Relaxed structures: Na2Te

Films of Na2Te with (111) faces were cut to different thicknesses. Each has the bulk's composition, and bare surfaces. The in-plane lattice was held at the bulk's, and all atoms relaxed.

Na2Te (Fm-3m), relaxed in LDA (VASP):
{"group": "Fm-3m", "cell": {"a": 7.111}, "sites": [["Na", "8c", 0.25, 0.25, 0.25], ["Te", "4a", 0, 0, 0]]}

The (111) surface of Na2Te (Fm-3m), 4.1 Å film, relaxed in LDA (VASP):
3
Lattice="5.0282 0 0 -2.5141 4.3546 0 0 0 15.0547" pbc="T T F"
Na 0 0 6.599
Te 0 2.903 7.527
Na 2.514 1.452 8.456

The (111) surface of Na2Te (Fm-3m), 8.2 Å film, relaxed in LDA (VASP):
6
Lattice="5.0282 0 0 -2.5141 4.3546 0 0 0 19.1642" pbc="T T F"
Na 0 0 6.635
Te 0 2.903 7.488
Na 2.514 1.452 8.59
Na 0 2.903 10.575
Te 2.514 1.452 11.676
Na 0 0 12.53

The (111) surface of Na2Te (Fm-3m), 12.3 Å film, relaxed in LDA (VASP):
9
Lattice="5.0282 0 0 -2.5141 4.3546 0 0 0 23.2737" pbc="T T F"
Na 0 0 6.619
Te 0 2.903 7.481
Na 2.514 1.452 8.566
Na 0 2.903 10.586
Te 2.514 1.452 11.637
Na 0 0 12.688
Na 2.514 1.452 14.708
Te 0 0 15.793
Na 0 2.903 16.655

The (111) surface of Na2Te (Fm-3m), 16.4 Å film, relaxed in LDA (VASP):
12
Lattice="5.0282 0 0 -2.5141 4.3546 0 0 0 27.3832" pbc="T T F"
Na 0 0 6.618
Te 0 2.903 7.478
Na 2.514 1.452 8.563
Na 0 2.903 10.582
Te 2.514 1.452 11.634
Na 0 0 12.662
Na 2.514 1.452 14.721
Te 0 0 15.75
Na 0 2.903 16.801
Na 0 0 18.82
Te 0 2.903 19.905
Na 2.514 1.452 20.765
